Relaxed structures: ZrTiCSe

In ZrTiCSe, one C atom in 8 was replaced by B or Si. All runs used one cell of 32 atoms, in which the atoms and the lattice relaxed.

ZrTiCSe (P63mc), relaxed in HSE06:
{"group": "P6_3mc", "cell": {"a": 3.353, "c": 12.064}, "sites": [["C", "2a", 0, 0, 0.1035], ["Se", "2b", "1/3", "2/3", 0.3364], ["Ti", "2b", "1/3", "2/3", 0.6888], ["Zr", "2b", "1/3", "2/3", 0.9999]]}

ZrTiCSe (P63mc), relaxed in HISS:
{"group": "P6_3mc", "cell": {"a": 3.346, "c": 12.033}, "sites": [["C", "2a", 0, 0, 0.1037], ["Se", "2b", "1/3", "2/3", 0.3363], ["Ti", "2b", "1/3", "2/3", 0.6885], ["Zr", "2b", "1/3", "2/3", 0]]}

B substituting for C in ZrTiCSe (P63mc), 1 in 8, relaxed in r2SCAN:
{"group": "P3m1", "cell": {"a": 6.778, "c": 12.13}, "sites": [["B", "1a", 0, 0, 0.6037], ["C", "1a", 0, 0, 0.1028], ["C", "3d", 0.0001, 0.5, 0.1027], ["C", "3d", 0.0003, 0.5001, 0.6026], ["Se", "1b", "1/3", "2/3", 0.839], ["Se", "1c", "2/3", "1/3", 0.3349], ["Se", "3d", 0.167, 0.334, 0.3363], ["Se", "3d", 0.3338, 0.1669, 0.8372], ["Ti", "1b", "1/3", "2/3", 0.1887], ["Ti", "1c", "2/3", "1/3", 0.6892], ["Ti", "3d", 0.1698, 0.3395, 0.6912], ["Ti", "3d", 0.3333, 0.1666, 0.1887], ["Zr", "1b", "1/3", "2/3", 0.4995], ["Zr", "1c", "2/3", "1/3", 0.0003], ["Zr", "3d", 0.1664, 0.3329, 0.0003], ["Zr", "3d", 0.3369, 0.1684, 0.498]]}

B substituting for C in ZrTiCSe (P63mc), 1 in 8, relaxed in PBEsol:
{"group": "P3m1", "cell": {"a": 6.694, "c": 12.049}, "sites": [["B", "1a", 0, 0, 0.6043], ["C", "1a", 0, 0, 0.1033], ["C", "3d", 0, 0.5, 0.603], ["C", "3d", 0.0001, 0.5, 0.1031], ["Se", "1b", "1/3", "2/3", 0.8386], ["Se", "1c", "2/3", "1/3", 0.3346], ["Se", "3d", 0.1669, 0.3339, 0.3359], ["Se", "3d", 0.3336, 0.1668, 0.8367], ["Ti", "1b", "1/3", "2/3", 0.1893], ["Ti", "1c", "2/3", "1/3", 0.6899], ["Ti", "3d", 0.1702, 0.3404, 0.6919], ["Ti", "3d", 0.3332, 0.1666, 0.1893], ["Zr", "1b", "1/3", "2/3", 0.4989], ["Zr", "1c", "2/3", "1/3", 0.9996], ["Zr", "3d", 0.1664, 0.3328, 0.9996], ["Zr", "3d", 0.3375, 0.1687, 0.4973]]}

B substituting for C in ZrTiCSe (P63mc), 1 in 8, relaxed in r2SCAN+SOC:
{"group": "P3m1", "cell": {"a": 6.778, "c": 12.127}, "sites": [["B", "1a", 0, 0, 0.6037], ["C", "1a", 0, 0, 0.1028], ["C", "3d", 0.0001, 0.5, 0.1027], ["C", "3d", 0.0003, 0.5002, 0.6026], ["Se", "1b", "1/3", "2/3", 0.839], ["Se", "1c", "2/3", "1/3", 0.3349], ["Se", "3d", 0.167, 0.334, 0.3363], ["Se", "3d", 0.3338, 0.1669, 0.8372], ["Ti", "1b", "1/3", "2/3", 0.1887], ["Ti", "1c", "2/3", "1/3", 0.6892], ["Ti", "3d", 0.1698, 0.3395, 0.6912], ["Ti", "3d", 0.3332, 0.1666, 0.1887], ["Zr", "1b", "1/3", "2/3", 0.4996], ["Zr", "1c", "2/3", "1/3", 0.0002], ["Zr", "3d", 0.1664, 0.3329, 0.0002], ["Zr", "3d", 0.3369, 0.1685, 0.498]]}

B substituting for C in ZrTiCSe (P63mc), 1 in 8, relaxed in HSE06:
{"group": "P3m1", "cell": {"a": 6.723, "c": 12.09}, "sites": [["B", "1a", 0, 0, 0.6043], ["C", "1a", 0, 0, 0.1035], ["C", "3d", 0.0001, 0.5, 0.1033], ["C", "3d", 0.0001, 0.5001, 0.6032], ["Se", "1b", "1/3", "2/3", 0.8386], ["Se", "1c", "2/3", "1/3", 0.3347], ["Se", "3d", 0.167, 0.334, 0.336], ["Se", "3d", 0.3338, 0.1669, 0.8368], ["Ti", "1b", "1/3", "2/3", 0.1886], ["Ti", "1c", "2/3", "1/3", 0.6891], ["Ti", "3d", 0.17, 0.3399, 0.6911], ["Ti", "3d", 0.3333, 0.1666, 0.1885], ["Zr", "1b", "1/3", "2/3", 0.4994], ["Zr", "1c", "2/3", "1/3", 0.0001], ["Zr", "3d", 0.1664, 0.3329, 0.0002], ["Zr", "3d", 0.337, 0.1685, 0.4978]]}

B substituting for C in ZrTiCSe (P63mc), 1 in 8, relaxed in HISS:
{"group": "P3m1", "cell": {"a": 6.709, "c": 12.059}, "sites": [["B", "1a", 0, 0, 0.6046], ["C", "1a", 0, 0, 0.1037], ["C", "3d", 0.0001, 0.5, 0.1036], ["C", "3d", 0.0002, 0.5001, 0.6035], ["Se", "1b", "1/3", "2/3", 0.8385], ["Se", "1c", "2/3", "1/3", 0.3346], ["Se", "3d", 0.167, 0.3341, 0.3358], ["Se", "3d", 0.3338, 0.1669, 0.8367], ["Ti", "1b", "1/3", "2/3", 0.1883], ["Ti", "1c", "2/3", "1/3", 0.6888], ["Ti", "3d", 0.1699, 0.3398, 0.6909], ["Ti", "3d", 0.3333, 0.1666, 0.1883], ["Zr", "1b", "1/3", "2/3", 0.4994], ["Zr", "1c", "2/3", "1/3", 0.0002], ["Zr", "3d", 0.1664, 0.3329, 0.0003], ["Zr", "3d", 0.3368, 0.1684, 0.4979]]}

Si substituting for C in ZrTiCSe (P63mc), 1 in 8, relaxed in r2SCAN:
{"group": "P3m1", "cell": {"a": 6.859, "c": 12.131}, "sites": [["C", "1a", 0, 0, 0.1029], ["C", "3d", 0.0005, 0.5002, 0.1023], ["C", "3d", 0.0012, 0.5006, 0.6007], ["Se", "1b", "1/3", "2/3", 0.8464], ["Se", "1c", "2/3", "1/3", 0.3315], ["Se", "3d", 0.1671, 0.3342, 0.3355], ["Se", "3d", 0.3353, 0.1677, 0.8377], ["Si", "1a", 0, 0, 0.6147], ["Ti", "1b", "1/3", "2/3", 0.1878], ["Ti", "1c", "2/3", "1/3", 0.6894], ["Ti", "3d", 0.1865, 0.373, 0.6937], ["Ti", "3d", 0.3313, 0.1657, 0.1878], ["Zr", "1b", "1/3", "2/3", 0.4956], ["Zr", "1c", "2/3", "1/3", 0.001], ["Zr", "3d", 0.1651, 0.3302, 0.0011], ["Zr", "3d", 0.35, 0.175, 0.4943]]}

Si substituting for C in ZrTiCSe (P63mc), 1 in 8, relaxed in PBEsol:
{"group": "P3m1", "cell": {"a": 6.774, "c": 12.044}, "sites": [["C", "1a", 0, 0, 0.1035], ["C", "3d", 0.0003, 0.5002, 0.1027], ["C", "3d", 0.0008, 0.5004, 0.6011], ["Se", "1b", "1/3", "2/3", 0.8468], ["Se", "1c", "2/3", "1/3", 0.3309], ["Se", "3d", 0.1671, 0.3342, 0.335], ["Se", "3d", 0.3348, 0.1674, 0.8367], ["Si", "1a", 0, 0, 0.6156], ["Ti", "1b", "1/3", "2/3", 0.1884], ["Ti", "1c", "2/3", "1/3", 0.6898], ["Ti", "3d", 0.1867, 0.3733, 0.695], ["Ti", "3d", 0.3316, 0.1658, 0.1885], ["Zr", "1b", "1/3", "2/3", 0.4952], ["Zr", "1c", "2/3", "1/3", 0.0003], ["Zr", "3d", 0.1651, 0.3302, 0.0005], ["Zr", "3d", 0.3497, 0.1748, 0.4934]]}

Si substituting for C in ZrTiCSe (P63mc), 1 in 8, relaxed in r2SCAN+SOC:
{"group": "P3m1", "cell": {"a": 6.859, "c": 12.132}, "sites": [["C", "1a", 0, 0, 0.1029], ["C", "3d", 0.0005, 0.5002, 0.1023], ["C", "3d", 0.0012, 0.5006, 0.6007], ["Se", "1b", "1/3", "2/3", 0.8465], ["Se", "1c", "2/3", "1/3", 0.3315], ["Se", "3d", 0.1671, 0.3342, 0.3355], ["Se", "3d", 0.3353, 0.1677, 0.8378], ["Si", "1a", 0, 0, 0.6147], ["Ti", "1b", "1/3", "2/3", 0.1878], ["Ti", "1c", "2/3", "1/3", 0.6893], ["Ti", "3d", 0.1865, 0.3731, 0.6937], ["Ti", "3d", 0.3313, 0.1657, 0.1878], ["Zr", "1b", "1/3", "2/3", 0.4956], ["Zr", "1c", "2/3", "1/3", 0.001], ["Zr", "3d", 0.1651, 0.3302, 0.0011], ["Zr", "3d", 0.35, 0.175, 0.4943]]}

Si substituting for C in ZrTiCSe (P63mc), 1 in 8, relaxed in HSE06:
{"group": "P3m1", "cell": {"a": 6.806, "c": 12.084}, "sites": [["C", "1a", 0, 0, 0.1036], ["C", "3d", 0.0004, 0.5002, 0.1029], ["C", "3d", 0.001, 0.5005, 0.6011], ["Se", "1b", "1/3", "2/3", 0.8466], ["Se", "1c", "2/3", "1/3", 0.3316], ["Se", "3d", 0.1671, 0.3342, 0.335], ["Se", "3d", 0.3351, 0.1676, 0.837], ["Si", "1a", 0, 0, 0.6163], ["Ti", "1b", "1/3", "2/3", 0.1876], ["Ti", "1c", "2/3", "1/3", 0.6891], ["Ti", "3d", 0.1873, 0.3745, 0.6937], ["Ti", "3d", 0.3314, 0.1657, 0.1877], ["Zr", "1b", "1/3", "2/3", 0.4951], ["Zr", "1c", "2/3", "1/3", 0.0009], ["Zr", "3d", 0.165, 0.3301, 0.0011], ["Zr", "3d", 0.3494, 0.1747, 0.4942]]}

Si substituting for C in ZrTiCSe (P63mc), 1 in 8, relaxed in HISS:
{"group": "P3m1", "cell": {"a": 6.793, "c": 12.054}, "sites": [["C", "1a", 0, 0, 0.1039], ["C", "3d", 0.0004, 0.5002, 0.1031], ["C", "3d", 0.001, 0.5005, 0.6013], ["Se", "1b", "1/3", "2/3", 0.8466], ["Se", "1c", "2/3", "1/3", 0.3318], ["Se", "3d", 0.1671, 0.3342, 0.3349], ["Se", "3d", 0.3352, 0.1676, 0.837], ["Si", "1a", 0, 0, 0.6172], ["Ti", "1b", "1/3", "2/3", 0.1873], ["Ti", "1c", "2/3", "1/3", 0.6886], ["Ti", "3d", 0.1876, 0.3753, 0.6932], ["Ti", "3d", 0.3313, 0.1656, 0.1874], ["Zr", "1b", "1/3", "2/3", 0.495], ["Zr", "1c", "2/3", "1/3", 0.0011], ["Zr", "3d", 0.165, 0.33, 0.0012], ["Zr", "3d", 0.3488, 0.1744, 0.4944]]}
